BaEuRu2Ir2Ge4 (C222)

This crystal was built from BaRuIrGe2 (I-4m2) by replacing 50% of the Ba by Eu in an ordered pattern.

Our DFT code relaxed the cell in PBEsol, with our DFT code's soft PAW datasets, plane waves to 420 eV, Gaussian smearing of 0.1 eV. A copy was also relaxed with the hybrid HSE06 (our DFT code).

Computing times, on virtual CPUs of a shared AMD EPYC server
Method | k-points | One run
PBEsol (our DFT code) | 5×6×6 | 2.7 min on 1 CPU
r2SCAN (our DFT code) | 5×6×6 | 2.7 min on 1 CPU
HSE06 (our DFT code) | 5×6×6 | 1.8 min on 16 CPUs
HISS (our DFT code) | 5×6×6 | 1.9 min on 12 CPUs
One run is the wall time to compute the 10-atom cell from scratch, at fixed geometry with those k-points, plus any analysis of its bands, orbitals and charges, which differs between methods.

PBEsol: Without U the 4f levels lie too near the Fermi level. HSE06: An open 4f shell can settle in one of several states, which need not be the lowest. HSE06 tends to make a metal's bands too wide and its moments too large, so a GGA is often nearer to measurement. Bulk BaEuRu2Ir2Ge4 was computed with parallel spins. At its relaxed geometry under PBEsol, the lower of two antiparallel starts ends within 15 meV per magnetic atom, so the true order is left open.

data_BaEuRu2Ir2Ge4
_symmetry_space_group_name_H-M 'C222'
_symmetry_Int_Tables_number 21
_cell_length_a 5.99
_cell_length_b 10.54
_cell_length_c 5.991
_cell_angle_alpha 90
_cell_angle_beta 90
_cell_angle_gamma 90
loop_
_atom_site_label
_atom_site_fract_x
_atom_site_fract_y
_atom_site_fract_z
Ge1 0 0.3664 0
Ge2 0 0.1362 0.5
Ru1 0.25 0.25 0.2469
Eu1 0 0 0
Ba1 0 0.5 0.5
Ir1 0.25 0.75 0.2467

At 0 K, PBEsol finds no imaginary vibration at the zone centre, though the machine-learned potential MACE-MPA-0 finds a vibration that is very soft or unstable. Its PBEsol energy of mixing from BaRuIrGe2 and EuRuIrGe2 in the I-4m2 structure is +24 meV/atom.

Property | PBEsol | HSE06
Formation energy (eV/atom) | −0.602 | −0.685
Spin moment per atom (μB) | 0.68 | 0.70
Volume per atom (Å³) | 18.91 | 19.62
Bulk modulus (GPa) | 103 | n/a

It has no band gap in PBEsol. It has none in HSE06 or HISS either. r2SCAN-L in the program VASP has no result, as it failed a test of convergence.